Relaxed structures: LiAlO2

One point defect at a time was put into LiAlO2: Al-on-Li antisite; O vacancy; Al interstitial. The perfect cell has 32 atoms. Its lattice was held, and the atoms relaxed.

A neutral Al-on-Li antisite in LiAlO2 (P41212), 32-atom cell, relaxed in PBEsol (Quantum ESPRESSO):
32
Lattice="-5.176 5.176 0 -5.176 -5.176 0 5.176 0 6.2648" pbc="T T T"
Al -4.26 1.039 0.005
Li -6.141 -1.027 0.069
O -9.27 -0.934 0.101
O -4.156 -0.738 0.112
O -3.747 -3.35 1.404
O -3.604 1.761 1.444
Al -3.613 -1.57 1.563
Al -7.013 1.394 1.562
Li -1.623 1.446 1.568
Al -3.311 3.559 1.563
O -6.696 -1.903 1.676
O -1.802 -1.754 1.768
O 0.848 -1.146 2.973
O -4.344 -0.924 3.009
Al -6.152 -0.799 2.966
Li 0.926 0.873 3.137
Li -4.168 1.07 3.136
Al -0.901 -1.023 3.17
O -1.084 0.743 3.307
O -6.156 1.089 3.253
O -1.571 3.553 4.44
Al -1.688 1.784 4.601
O -1.514 -1.722 4.663
Li -3.561 -1.6 4.654
Li 1.619 -1.548 4.691
Al -1.673 -3.481 4.782
O 1.735 1.524 4.784
O -3.427 1.556 4.858
O -0.852 -4.247 6.128
Al -4.254 0.83 6.24
O -0.83 1.495 6.166
Li -0.889 4.043 6.203

A neutral O vacancy in LiAlO2 (P41212), 32-atom cell, relaxed in PBEsol (Quantum ESPRESSO):
31
Lattice="-5.176 5.176 0 -5.176 -5.176 0 5.176 0 6.2648" pbc="T T T"
Al -4.255 -4.144 0.093
O -4.083 -0.853 0.116
O -9.275 -0.767 0.155
O -3.718 1.771 1.434
Al -3.541 -1.836 1.495
Li -6.533 1.665 1.573
Li -1.656 1.655 1.562
Al -3.518 3.537 1.568
O -1.759 -1.605 1.687
O -6.928 -1.513 1.699
O -4.314 -1.157 2.961
O 0.822 -1.041 3.005
Al -6.071 -0.935 3.126
Al -0.955 -0.922 3.113
Li -4.168 0.915 3.134
O -1.125 0.847 3.244
Li 0.893 0.95 3.204
O -6.214 0.836 3.268
O -1.523 -1.734 4.568
O -1.506 3.438 4.572
Al -1.666 -3.5 4.694
Li -3.551 -1.592 4.709
Li 1.613 -1.624 4.688
Al -1.698 1.676 4.703
O -3.46 1.522 4.831
O 1.741 1.515 4.816
O -0.838 1.054 6.111
O -0.87 -4.081 6.156
Li -0.963 -0.97 6.262
Li 4.211 -0.923 6.261
Al 0.928 0.902 6.255

A neutral Al interstitial in LiAlO2 (P41212), 32-atom cell, spin-polarized, relaxed in PBEsol (Quantum ESPRESSO):
33
Lattice="-5.176 5.176 0 -5.176 -5.176 0 5.176 0 6.2648" pbc="T T T"
Al -4.441 -4.131 0.039
Li -1.453 -0.802 0.098
O -9.044 -0.612 0.142
Al -4.142 0.97 0.139
O -5.975 1.143 0.054
Li -5.531 -1.743 0.343
O -3.774 -0.744 0.309
O -4.719 -3.097 1.465
O -3.579 1.819 1.563
Al -6.697 2.013 1.599
O -0.483 -1.698 1.677
O -7.011 -1.38 1.654
Li -1.543 1.752 1.695
Al -3.729 3.621 1.68
Al -3.564 -1.742 1.845
Al -6.255 -0.767 3.114
O -4.497 -0.85 3.081
O -6.464 1.031 3.141
Li -3.871 0.922 3.209
Li 0.839 1.163 3.206
Al -0.727 -0.875 3.294
O 1.108 -0.723 3.256
O -1.199 0.837 3.453
O -1.428 3.512 4.616
Al -1.81 -3.313 4.664
O -1.142 -1.675 4.845
Li -4.259 -1.594 4.822
Li 1.674 -1.515 4.829
Al -1.71 1.786 4.842
O -3.486 1.694 4.938
O 1.611 1.767 4.922
O -1.027 -4.212 5.951
Li -2.05 -0.509 6.194
